Tetragonal TiTa3Nb2Ru6 from first principles

The starting structure is that of TaRu (Pm-3m), with 1/6 of the Ta replaced by Ti and 1/3 of the Ta replaced by Nb in one ordered arrangement.

r2SCAN: meta-GGA DFT, gave the structure
HSE06: hybrid DFT, relaxed for itself
PBEsol: plane-wave DFT, relaxed for itself
SevenNet-l3i5: machine-learned potential, relaxed for itself

Computing times, on virtual CPUs of a shared AMD EPYC server
Method | k-points | One run
r2SCAN | 11×11×2 | 1.9 min on 1 CPU
PBEsol | 11×11×2 | 94 s on 1 CPU
r2SCAN (second run) | 11×11×2 | 73 s on 1 CPU
HSE06 | 10×10×2 | 1.7 min on 8 CPUs
HISS | 10×10×2 | 76 s on 8 CPUs
SevenNet-l3i5 | n/a | under 1 s on 1 CPU
One run is the wall time to compute the 12-atom cell from scratch, at fixed geometry with those k-points, plus any analysis of its bands, orbitals and charges, which differs between methods.

HSE06 tends to make a metal's bands too wide and its moments too large, so a GGA is often nearer to measurement. The density of states is a broadened average over interpolated bands, and can be 20% or more from the value at the Fermi level itself.

Property | r2SCAN | HSE06 | PBEsol | SevenNet-l3i5
Formation energy (eV/atom) | −0.416 | −0.543 | −0.343 | −0.356
Volume per atom (Å³) | 15.59 | 15.47 | 15.31 | 16.08
Bulk modulus (GPa) | 244 | n/a | 251 | n/a
Density of states within 0.4 eV of E_F (states/eV per atom) | 0.76 | 0.51 | 0.84 | n/a
Shear modulus (GPa) | 90 | n/a | 87 | n/a
Debye temperature from elasticity (K) | 362 | n/a | 356 | n/a
Highest phonon at Γ (cm⁻¹) | n/a | n/a | 284 | 201

It has no band gap in r2SCAN, and the states at the Fermi level are mainly Ru d and Nb d. It has none in HSE06 or HISS either.

At 0 K, PBEsol finds no imaginary vibration at the zone centre, though SevenNet-l3i5 finds it unstable, with imaginary vibration at the zone centre (down to 59i cm⁻¹).

Tetragonal, P4mm (No. 99), with a = 3.069 Å, c = 19.865 Å
Ti 1b (1/2, 1/2, 0.7504)
Nb 1b (1/2, 1/2, 0.2496), 1b (1/2, 1/2, 0.5901)
Ru 1a (0, 0, 0.9947), 1a (0, 0, 0.1536), 1a (0, 0, 0.3440), 1a (0, 0, 0.5005), 1a (0, 0, 0.6772), 1a (0, 0, 0.8300)
Ta 1b (1/2, 1/2, 0.0787), 1b (1/2, 1/2, 0.4206), 1b (1/2, 1/2, 0.9106)